Relaxed structures: ZrSnS2Se2

Biaxial strain was applied to a sheet of ZrSnS2Se2 in its plane. Positive strain is tensile. Only the atoms relaxed in the strained cells.

A sheet of ZrSnS2Se2, -3% biaxial strain in its plane, relaxed in PBE (VASP):
6
Lattice="3.6197 0 0 0 6.4389 0 0 0 16.1855" pbc="T T F"
Se 1.81 5.434 6.441
S 0 2.106 6.615
Sn 1.81 3.254 8.023
Zr 0 0.04 8.203
S 1.81 1.028 9.623
Se 0 4.235 9.751

A sheet of ZrSnS2Se2, -1.5% biaxial strain in its plane, relaxed in PBE (VASP):
6
Lattice="3.6756 0 0 0 6.5385 0 0 0 16.1855" pbc="T T F"
Se 1.838 5.519 6.466
S 0 2.136 6.637
Sn 1.838 3.313 8.013
Zr 0 0.051 8.211
S 1.838 1.031 9.606
Se 0 4.296 9.722

A sheet of ZrSnS2Se2, +1.5% biaxial strain in its plane, relaxed in PBE (VASP):
6
Lattice="3.7876 0 0 0 6.7376 0 0 0 16.1855" pbc="T T F"
Se 1.894 5.687 6.506
S 0 2.2 6.691
Sn 1.894 3.449 7.991
Zr 0 0.072 8.225
S 1.894 1.014 9.571
Se 0 4.421 9.671

A sheet of ZrSnS2Se2, +3% biaxial strain in its plane, relaxed in PBE (VASP):
6
Lattice="3.8436 0 0 0 6.8372 0 0 0 16.1855" pbc="T T F"
Se 1.922 5.85 6.479
S 0 2.234 6.759
Sn 1.922 3.644 7.88
Zr 0 0.086 8.283
S 1.922 0.84 9.644
Se 0 4.44 9.61
